Relaxed structures: Ca3SiO5

In Ca3SiO5, every Ca atom was replaced by Mg or Zn. Each began in the structure of Ca3SiO5, and the atoms and the lattice relaxed within its symmetry.

Ca3SiO5 (R3m), relaxed in PBE (Quantum ESPRESSO):
{"group": "R3m", "cell": {"a": 7.172, "c": 25.419}, "sites": [["Ca", "9b", 0.0005, 0.5003, 0.9982], ["Ca", "9b", 0.0328, 0.5164, 0.2212], ["Ca", "9b", 0.1831, 0.3663, 0.1093], ["O", "3a", 0, 0, 0.1478], ["O", "3a", 0, 0, 0.3844], ["O", "3a", 0, 0, 0.4998], ["O", "3a", 0, 0, 0.6138], ["O", "3a", 0, 0, 0.7142], ["O", "3a", 0, 0, 0.927], ["O", "9b", 0.0828, 0.5414, 0.6814], ["O", "9b", 0.085, 0.5425, 0.9031], ["O", "9b", 0.2077, 0.4155, 0.4656], ["Si", "3a", 0, 0, 0.2136], ["Si", "3a", 0, 0, 0.7785], ["Si", "3a", 0, 0, 0.9926]]}

Mg3SiO5 (R3m), relaxed in PBE (Quantum ESPRESSO):
{"group": "R3m", "cell": {"a": 6.573, "c": 24.21}, "sites": [["Mg", "9b", 0.0459, 0.5229, 0.2217], ["Mg", "9b", 0.1695, 0.339, 0.3311], ["Mg", "9b", 0.1937, 0.3874, 0.1149], ["O", "3a", 0, 0, 0.1411], ["O", "3a", 0, 0, 0.393], ["O", "3a", 0, 0, 0.5058], ["O", "3a", 0, 0, 0.6177], ["O", "3a", 0, 0, 0.7151], ["O", "3a", 0, 0, 0.9153], ["O", "9b", 0.0602, 0.5301, 0.6732], ["O", "9b", 0.0677, 0.5339, 0.9027], ["O", "9b", 0.1989, 0.3979, 0.4706], ["Si", "3a", 0, 0, 0.2113], ["Si", "3a", 0, 0, 0.782], ["Si", "3a", 0, 0, 0.9843]]}
